Relaxed structures: SiC

Biaxial strain was applied to SiC in the (0001) plane. Positive strain is tensile. The atoms and the rest of the lattice relaxed, so that the only stress is the imposed one.

SiC (R3m), -1% biaxial strain in the (0001) plane, relaxed in r2SCAN:
{"group": "R3m", "cell": {"a": 3.047, "c": 37.844}, "sites": [["C", "3a", 0, 0, 0.1333], ["C", "3a", 0, 0, 0.4001], ["C", "3a", 0, 0, 0.6], ["C", "3a", 0, 0, 0.8665], ["C", "3a", 0, 0, 0.9999], ["Si", "3a", 0, 0, 0.0834], ["Si", "3a", 0, 0, 0.3501], ["Si", "3a", 0, 0, 0.55], ["Si", "3a", 0, 0, 0.8167], ["Si", "3a", 0, 0, 0.95]]}

SiC (R3m), -0.5% biaxial strain in the (0001) plane, relaxed in r2SCAN:
{"group": "R3m", "cell": {"a": 3.063, "c": 37.809}, "sites": [["C", "3a", 0, 0, 0.0001], ["C", "3a", 0, 0, 0.1334], ["C", "3a", 0, 0, 0.3999], ["C", "3a", 0, 0, 0.5999], ["C", "3a", 0, 0, 0.8667], ["Si", "3a", 0, 0, 0.05], ["Si", "3a", 0, 0, 0.1834], ["Si", "3a", 0, 0, 0.45], ["Si", "3a", 0, 0, 0.65], ["Si", "3a", 0, 0, 0.9166]]}

SiC (R3m), +0.5% biaxial strain in the (0001) plane, relaxed in r2SCAN:
{"group": "R3m", "cell": {"a": 3.093, "c": 37.742}, "sites": [["C", "3a", 0, 0, 0.1334], ["C", "3a", 0, 0, 0.4002], ["C", "3a", 0, 0, 0.6001], ["C", "3a", 0, 0, 0.8666], ["C", "3a", 0, 0, 0], ["Si", "3a", 0, 0, 0.0833], ["Si", "3a", 0, 0, 0.35], ["Si", "3a", 0, 0, 0.5499], ["Si", "3a", 0, 0, 0.8166], ["Si", "3a", 0, 0, 0.9499]]}

SiC (R3m), +1% biaxial strain in the (0001) plane, relaxed in r2SCAN:
{"group": "R3m", "cell": {"a": 3.109, "c": 37.709}, "sites": [["C", "3a", 0, 0, 0.1334], ["C", "3a", 0, 0, 0.3998], ["C", "3a", 0, 0, 0.5998], ["C", "3a", 0, 0, 0.8666], ["C", "3a", 0, 0, 0], ["Si", "3a", 0, 0, 0.0501], ["Si", "3a", 0, 0, 0.1835], ["Si", "3a", 0, 0, 0.4501], ["Si", "3a", 0, 0, 0.6501], ["Si", "3a", 0, 0, 0.9167]]}

SiC (R3m), +1% biaxial strain in the (0001) plane, other dimensions held, relaxed in r2SCAN:
{"group": "R3m", "cell": {"a": 3.109, "c": 37.775}, "sites": [["C", "3a", 0, 0, 0], ["C", "3a", 0, 0, 0.1334], ["C", "3a", 0, 0, 0.3998], ["C", "3a", 0, 0, 0.5998], ["C", "3a", 0, 0, 0.8666], ["Si", "3a", 0, 0, 0.0501], ["Si", "3a", 0, 0, 0.1835], ["Si", "3a", 0, 0, 0.4501], ["Si", "3a", 0, 0, 0.6501], ["Si", "3a", 0, 0, 0.9167]]}
